Relaxed structures: CdHg2Te3

Films of CdHg2Te3 with (010) faces were cut to different thicknesses. Each has the bulk's composition, and bare surfaces. Indices refer to the conventional cell of the ordered crystal (Imm2). On the cubic axes of the simpler crystal in which Cd and Hg aren't told apart, (010) is of the type {110}. The in-plane lattice was held at the bulk's, and all atoms relaxed.

CdHg2Te3 (Imm2), relaxed in PBEsol (VASP):
{"group": "Imm2", "cell": {"a": 4.618, "b": 13.816, "c": 6.488}, "sites": [["Cd", "2a", 0, 0, 0.9994], ["Hg", "4d", 0, 0.3333, 0.9999], ["Te", "2b", 0, 0.5, 0.2514], ["Te", "4d", 0, 0.1664, 0.2498]]}

CdHg2Te3 (Imm2), relaxed in revPBE+D3(BJ) (SIESTA):
{"group": "Imm2", "cell": {"a": 4.627, "b": 13.855, "c": 6.501}, "sites": [["Cd", "2a", 0, 0, 0.002], ["Hg", "4d", 0, 0.3348, 0.9984], ["Te", "2b", 0, 0.5, 0.2531], ["Te", "4d", 0, 0.1672, 0.249]]}

The (010) surface of CdHg2Te3 (Imm2), 6.9 Å film, relaxed in PBEsol (VASP):
6
Lattice="4.6171 0.0003 0 -0.0005 6.4887 0 0 0 17.6113" pbc="T T F"
Te 2.308 1.614 6.324
Hg 0 0.281 7.037
Cd 2.308 2.951 8.806
Te 0 4.615 8.806
Hg 0 0.281 10.574
Te 2.308 1.614 11.287

The (010) surface of CdHg2Te3 (Imm2), 6.9 Å film, relaxed in revPBE+D3(BJ) (SIESTA):
6
Lattice="4.6266 0.0003 0 -0.0004 6.4988 0 0 0 17.6113" pbc="T T F"
Te 2.313 1.668 6.24
Hg 0 0.273 7.008
Cd 2.313 2.882 8.806
Te 0 4.61 8.806
Hg 0 0.273 10.603
Te 2.313 1.668 11.372

The (010) surface of CdHg2Te3 (Imm2), 13.8 Å film, relaxed in PBEsol (VASP):
12
Lattice="4.6171 0.0003 0 -0.0005 6.4887 0 0 0 24.5305" pbc="T T F"
Te 2.308 1.633 6.288
Hg 0 0.367 7.139
Cd 2.308 3.135 8.641
Te 0 4.737 8.918
Te 2.309 1.55 11.022
Hg 0 6.422 11.236
Hg 2.309 3.177 13.295
Te 0 4.795 13.508
Te 2.308 1.492 15.612
Cd -0.001 6.379 15.89
Hg 2.308 3.612 17.391
Te -0.001 4.878 18.242

The (010) surface of CdHg2Te3 (Imm2), 13.8 Å film, relaxed in revPBE+D3(BJ) (SIESTA):
12
Lattice="4.6266 0.0003 0 -0.0004 6.4988 0 0 0 24.5305" pbc="T T F"
Te 2.313 1.564 6.185
Hg 0 0.347 7.261
Cd 2.313 3.19 8.461
Te 0 4.72 9.081
Te 2.313 1.551 10.896
Hg 0 0.001 11.421
Hg 2.313 3.251 13.11
Te 0 4.8 13.635
Te 2.313 1.471 15.45
Cd 0 6.439 16.07
Hg 2.313 3.596 17.27
Te 0 4.814 18.346

The (010) surface of CdHg2Te3 (Imm2), 20.8 Å film, relaxed in PBEsol (VASP):
18
Lattice="4.6171 0.0003 0 -0.0005 6.4887 0 0 0 31.4498" pbc="T T F"
Te 2.308 1.677 6.302
Hg 0 0.398 7.123
Cd 2.308 3.146 8.68
Te 0 4.758 8.889
Te 2.309 1.585 11.069
Hg 0 6.45 11.178
Hg 2.309 3.179 13.392
Te 0 4.805 13.446
Te 2.309 1.572 15.725
Cd 0 6.453 15.725
Te 0 4.805 18.004
Hg 2.309 3.179 18.058
Hg 0 6.45 20.272
Te 2.309 1.585 20.381
Te 0 4.758 22.561
Cd 2.308 3.146 22.77
Hg 0 0.398 24.327
Te 2.308 1.677 25.147

The (010) surface of CdHg2Te3 (Imm2), 20.8 Å film, relaxed in revPBE+D3(BJ) (SIESTA):
18
Lattice="4.6266 0.0003 0 -0.0004 6.4988 0 0 0 31.4498" pbc="T T F"
Te 2.313 1.691 6.175
Hg 0 0.404 7.13
Cd 2.313 3.121 8.593
Te 0 4.747 8.907
Te 2.313 1.607 11.038
Hg 0 6.482 11.181
Hg 2.313 3.185 13.393
Te 0 4.81 13.443
Te 2.313 1.566 15.725
Cd 0 6.453 15.725
Te 0 4.81 18.007
Hg 2.313 3.185 18.057
Hg 0 6.482 20.269
Te 2.313 1.607 20.412
Te 0 4.747 22.543
Cd 2.313 3.121 22.857
Hg 0 0.404 24.32
Te 2.313 1.691 25.275
